Relaxed structures: TaMoN2

In TaMoN2, every Mo atom was replaced by V or Ru. Each began in the structure of TaMoN2, and the atoms and the lattice relaxed within its symmetry.

TaMoN2 (Pmm2), relaxed in optPBE-vdW (VASP):
{"group": "Pmm2", "cell": {"a": 2.887, "b": 2.925, "c": 5.065}, "sites": [["Mo", "1d", 0.5, 0.5, 0.5046], ["N", "1a", 0, 0, 0.6686], ["N", "1b", 0, 0.5, 0.1618], ["Ta", "1c", 0.5, 0, 0.9983]]}

TaMoN2 (Pmm2), relaxed in HSE06 (our DFT code):
{"group": "Pmm2", "cell": {"a": 2.846, "b": 2.89, "c": 4.995}, "sites": [["Mo", "1d", 0.5, 0.5, 0.5048], ["N", "1a", 0, 0, 0.6678], ["N", "1b", 0, 0.5, 0.1626], ["Ta", "1c", 0.5, 0, 0.9981]]}

TaMoN2 (Pmm2), relaxed in HISS+SOC (our DFT code):
{"group": "Pmm2", "cell": {"a": 2.839, "b": 2.886, "c": 4.971}, "sites": [["Mo", "1d", 0.5, 0.5, 0.5053], ["N", "1a", 0, 0, 0.6681], ["N", "1b", 0, 0.5, 0.1617], ["Ta", "1c", 0.5, 0, 0.9983]]}

TaVN2 (Pmm2), relaxed in optPBE-vdW (VASP):
{"group": "Pmm2", "cell": {"a": 2.802, "b": 2.88, "c": 4.939}, "sites": [["N", "1a", 0, 0, 0.6594], ["N", "1b", 0, 0.5, 0.1742], ["Ta", "1c", 0.5, 0, 0.9976], ["V", "1d", 0.5, 0.5, 0.5022]]}

TaVN2 (Pmm2), relaxed in HSE06 (our DFT code):
{"group": "Pmm2", "cell": {"a": 2.764, "b": 2.845, "c": 4.869}, "sites": [["N", "1a", 0, 0, 0.6594], ["N", "1b", 0, 0.5, 0.1736], ["Ta", "1c", 0.5, 0, 0.9976], ["V", "1d", 0.5, 0.5, 0.5028]]}

TaVN2 (Pmm2), relaxed in HISS+SOC (our DFT code):
{"group": "Pmm2", "cell": {"a": 2.755, "b": 2.837, "c": 4.846}, "sites": [["N", "1a", 0, 0, 0.6604], ["N", "1b", 0, 0.5, 0.1718], ["Ta", "1c", 0.5, 0, 0.9972], ["V", "1d", 0.5, 0.5, 0.5039]]}

TaRuN2 (Pmm2), unstable to distortion according to a learned potential, relaxed in PBEsol (our DFT code):
{"group": "Pmm2", "cell": {"a": 2.826, "b": 2.883, "c": 5.217}, "sites": [["N", "1a", 0, 0, 0.6688], ["N", "1b", 0, 0.5, 0.1219], ["Ru", "1d", 0.5, 0.5, 0.5512], ["Ta", "1c", 0.5, 0, 0.9914]]}

TaRuN2 (Pmm2), unstable to distortion according to a learned potential, relaxed in optPBE-vdW (VASP):
{"group": "Pmm2", "cell": {"a": 2.861, "b": 2.922, "c": 5.386}, "sites": [["N", "1a", 0, 0, 0.6717], ["N", "1b", 0, 0.5, 0.1156], ["Ru", "1d", 0.5, 0.5, 0.558], ["Ta", "1c", 0.5, 0, 0.988]]}

TaRuN2 (Pmm2), unstable to distortion according to a learned potential, relaxed in r2SCAN+SOC (our DFT code):
{"group": "Pmm2", "cell": {"a": 2.829, "b": 2.897, "c": 5.403}, "sites": [["N", "1a", 0, 0, 0.6729], ["N", "1b", 0, 0.5, 0.1122], ["Ru", "1d", 0.5, 0.5, 0.5632], ["Ta", "1c", 0.5, 0, 0.9851]]}

TaRuN2 (Pmm2), unstable to distortion according to a learned potential, relaxed in HSE06 (our DFT code):
{"group": "Pmm2", "cell": {"a": 2.805, "b": 2.897, "c": 5.466}, "sites": [["N", "1a", 0, 0, 0.6735], ["N", "1b", 0, 0.5, 0.1069], ["Ru", "1d", 0.5, 0.5, 0.5707], ["Ta", "1c", 0.5, 0, 0.9823]]}

TaRuN2 (Pmm2), unstable to distortion according to a learned potential, relaxed in HISS+SOC (our DFT code):
{"group": "Pmm2", "cell": {"a": 2.791, "b": 2.904, "c": 5.5}, "sites": [["N", "1a", 0, 0, 0.6732], ["N", "1b", 0, 0.5, 0.1032], ["Ru", "1d", 0.5, 0.5, 0.5772], ["Ta", "1c", 0.5, 0, 0.9798]]}
